Nb3IrCo4B2 (P4/mbm)

The starting structure is that of Hf3Ir5B2 (P4/mbm), with the Ir on one of its sites replaced by Co, and Hf replaced by Nb.

VASP relaxed the atoms and the lattice in PBE, with PBE PAW potentials (B, Co, Nb_pv, Ir), a 520 eV cutoff, Gaussian smearing of 0.1 eV and 3×3×8 k-points along the computed cell's own vectors. The spins are collinear and spin–orbit coupling is left out, so no moment has an orbital part. An atom's moment is the part within a sphere round it, so the atoms' moments needn't add up to the cell's.

Computing times, on virtual CPUs of a shared server
Method | k-points | Work | Runs | Total CPU time
PBE (VASP) | 3×3×8 | 1 cell of 20 atoms, relaxed | 6 | 2.6 h
A total includes any relaxation, mostly from another method's geometry, and further runs for band edges, spin states, other properties or references, whose cells and meshes can differ.

A machine-learned potential finds that the relaxed structure, once disturbed, distorts and gains about 34 meV per atom or more. The PBE formation energy is against the pure elements, each relaxed by the same method, and has no fitted corrections. In a test on known compounds, such values lay typically 0.05 eV per atom from measured enthalpies, and over 0.18 in one case of ten. It doesn't show whether the crystal is stable against other compounds.

The crystal is tetragonal (P4/mbm). Its 20-atom cell in extended XYZ format, in Å:
20
Lattice="8.5794 0 0 0 8.5794 0 0 0 3.3072" pbc="T T T"
B 3.211 7.501 0
B 1.078 3.211 0
B 7.501 5.368 0
B 5.368 1.078 0
Co 1.842 7.945 1.654
Co 7.945 6.737 1.654
Co 3.655 6.132 1.654
Co 4.924 2.448 1.654
Co 6.132 4.924 1.654
Co 2.448 3.655 1.654
Co 0.635 1.842 1.654
Co 6.737 0.635 1.654
Nb 1.53 5.819 0
Nb 2.76 1.53 0
Nb 7.05 2.76 0
Nb 4.29 4.29 0
Nb 5.819 7.05 0
Nb 0 0 0
Ir 0 4.29 1.654
Ir 4.29 0 1.654

Spin moments in μB, in the same order of atoms:
PBE: 0.00 0.00 0.00 0.00 0.00 0.00 0.00 0.00 0.00 0.00 0.00 0.00 0.00 0.00 0.00 0.00 0.00 0.00 0.00 0.00

Net spin moment of the 20-atom cell: PBE gives 0.01 μB
Formation energy: PBE gives −0.295 eV/atom
Volume: PBE gives 12.17 Å³ per atom

In PBE the state given has no atom with a moment of 0.1 μB or more, and no gap or one of under 0.1 eV. Its spins started with sizes of 2.5 μB on Co. The crystal was first relaxed from a start with parallel spins, and two other patterns of signs were then tried at that geometry. Both ended with much the same moments as the first. An order that wasn't tried may lie lower. The relaxation kept the symmetry of the atoms and their starting spins. Any distortions of under 0.02 Å were then averaged out.